Relaxed structures: ZrSnS3Se

One point defect at a time was put into ZrSnS3Se: Se vacancy; Zr vacancy. The perfect cell has 36 atoms. Its lattice was held, and the atoms relaxed.

ZrSnS3Se (Cm), relaxed in r2SCAN+D3(BJ):
{"group": "Cm", "cell": {"a": 13.463, "b": 3.696, "c": 6.49, "beta": 117.06}, "sites": [["S", "2a", 0.1208, 0.5, 0.9609], ["S", "2a", 0.1226, 0, 0.4461], ["S", "2a", 0.3844, 0.5, 0.5445], ["Se", "2a", 0.3667, 0, 0.042], ["Sn", "2a", 0.4945, 0.5, 0.9905], ["Zr", "2a", 0.0111, 0.5, 0.516]]}

ZrSnS3Se (Cm), relaxed in rVV10:
{"group": "Cm", "cell": {"a": 13.313, "b": 3.754, "c": 6.628, "beta": 117.39}, "sites": [["S", "2a", 0.1237, 0.5, 0.9607], ["S", "2a", 0.1267, 0, 0.4508], ["S", "2a", 0.3823, 0.5, 0.5385], ["Se", "2a", 0.3617, 0, 0.0481], ["Sn", "2a", 0.4894, 0.5, 0.9811], ["Zr", "2a", 0.0162, 0.5, 0.5208]]}

A neutral Se vacancy in ZrSnS3Se (Cm), 36-atom cell, relaxed in r2SCAN+D3(BJ):
35
Lattice="-6.9018 5.5441 0.2201 6.9018 5.5441 -0.2201 -0.8219 5.5441 -11.2473" pbc="T T T"
Sn -0.775 9.072 -11.066
Sn -0.775 13.104 -11.066
S 3.789 11.088 -10.188
S -3.065 9.255 -9.981
S -3.065 12.922 -9.981
S -0.042 11.088 -9.692
S 0.002 7.297 -9.564
S 0.002 14.879 -9.564
Zr 4.598 9.256 -8.572
Zr -2.304 7.376 -8.352
Zr -2.262 11.088 -8.306
Se 2.103 9.242 -7.497
Se -4.798 7.391 -7.277
Se -4.75 11.088 -7.258
S -1.541 9.22 -6.752
S -1.541 12.956 -6.752
S -1.591 5.544 -6.738
Sn 3.006 7.424 -5.778
Sn 2.966 11.088 -5.748
Sn -3.896 9.208 -5.558
S 0.777 3.757 -4.38
S 0.777 7.331 -4.38
S 0.725 11.088 -4.395
S 4.001 5.544 -4.161
S 3.818 9.245 -4.116
S -3.084 7.387 -3.896
Zr 1.905 5.544 -2.998
Zr 1.62 9.25 -2.861
Zr -5.282 7.382 -2.641
Se -0.91 1.916 -1.726
Se -0.91 9.173 -1.726
S 2.193 3.765 -1.201
S 2.193 7.323 -1.201
S -4.633 5.544 -0.979
Sn 6.819 5.544 -0.256

A neutral Se vacancy in ZrSnS3Se (Cm), 36-atom cell, relaxed in rVV10:
35
Lattice="-6.8934 5.6317 0.3443 6.8934 5.6317 -0.3443 -0.6213 5.6317 -11.333" pbc="T T T"
Sn -0.608 9.232 -11.169
Sn -0.608 13.295 -11.169
S 3.922 11.263 -10.33
S -2.918 9.399 -9.999
S -2.918 13.128 -9.999
S 0.159 11.263 -9.744
S 0.193 7.42 -9.638
S 0.193 15.107 -9.638
Zr 4.8 9.401 -8.716
Zr -2.093 7.494 -8.372
Zr -2.078 11.263 -8.317
Se 2.216 9.393 -7.682
Se -4.678 7.503 -7.338
Se -4.633 11.263 -7.321
S -1.415 5.632 -6.754
S -1.366 9.369 -6.768
S -1.366 13.158 -6.768
Sn 3.072 7.541 -5.884
Sn 3.028 11.263 -5.856
Sn -3.821 9.354 -5.54
S 0.815 3.807 -4.429
S 0.815 7.457 -4.429
S 0.755 11.263 -4.426
S 4.089 5.632 -4.201
S 3.915 9.405 -4.168
S -2.978 7.49 -3.824
Zr 1.955 5.632 -3.053
Zr 1.707 9.401 -2.904
Zr -5.186 7.494 -2.56
Se -0.923 1.967 -1.81
Se -0.923 9.297 -1.81
S 2.234 3.827 -1.236
S 2.234 7.436 -1.236
S -4.588 5.632 -0.887
Sn 6.739 5.632 -0.403

A neutral Zr vacancy in ZrSnS3Se (Cm), 36-atom cell, relaxed in r2SCAN+D3(BJ):
35
Lattice="-6.9018 5.5441 0.2201 6.9018 5.5441 -0.2201 -0.8219 5.5441 -11.2473" pbc="T T T"
Sn -0.787 12.936 -11.226
Sn -0.708 5.616 -11.08
Sn -0.708 9.168 -11.08
S -3.034 12.936 -9.94
S 0.358 7.392 -9.742
S 4.063 11.229 -9.678
S 0.092 11.157 -9.618
S 0.092 14.716 -9.618
S -2.839 9.099 -9.458
Zr 4.793 9.075 -8.486
Zr -2.108 11.253 -8.266
S -1.784 5.858 -7.688
S -1.784 8.926 -7.688
Se 2.133 9.193 -7.489
Se -4.769 11.135 -7.268
Se -4.994 7.392 -7.25
S -1.552 12.936 -6.53
Sn 2.578 11.134 -5.777
Sn 2.828 7.392 -5.691
Sn -4.324 9.195 -5.557
S 0.581 3.708 -4.303
S 3.754 5.449 -4.267
S 0.671 7.392 -4.343
S 3.754 9.335 -4.267
S 0.581 11.076 -4.303
S -3.172 7.392 -4.109
Zr 1.651 5.539 -2.791
Zr 1.651 9.245 -2.791
Zr -5.269 7.392 -2.551
Se -0.852 1.848 -1.598
Se -0.836 5.463 -1.564
Se -0.836 9.321 -1.564
S 2.428 3.702 -1.257
S 2.403 7.392 -1.231
S -4.474 5.538 -1.037

A neutral Zr vacancy in ZrSnS3Se (Cm), 36-atom cell, relaxed in rVV10:
35
Lattice="-6.8934 5.6317 0.3443 6.8934 5.6317 -0.3443 -0.6213 5.6317 -11.333" pbc="T T T"
Sn -0.617 13.141 -11.321
Sn -0.58 5.706 -11.176
Sn -0.58 9.312 -11.176
S -2.89 13.141 -9.981
S 4.164 11.391 -9.856
S 0.549 7.509 -9.815
S 0.266 11.33 -9.663
S 0.266 14.951 -9.663
S -2.729 9.259 -9.512
Zr 4.942 9.207 -8.638
Zr -1.952 11.443 -8.293
S -1.619 5.945 -7.744
S -1.619 9.073 -7.744
Se 2.227 9.343 -7.648
Se -4.848 7.509 -7.281
Se -4.666 11.306 -7.303
S -1.4 13.141 -6.563
Sn 2.655 11.305 -5.856
Sn 2.84 7.509 -5.78
Sn -4.238 9.345 -5.512
S 0.705 7.509 -4.365
S 0.649 3.773 -4.343
S 3.858 5.559 -4.327
S 3.858 9.459 -4.327
S 0.649 11.245 -4.343
S -3.057 7.509 -4.019
Zr 1.768 5.625 -2.812
Zr 1.768 9.393 -2.812
Zr -5.155 7.509 -2.454
Se -0.842 1.877 -1.704
Se -0.816 5.557 -1.657
Se -0.816 9.461 -1.657
S 2.502 3.76 -1.277
S 2.488 7.509 -1.247
S -4.391 5.626 -0.933
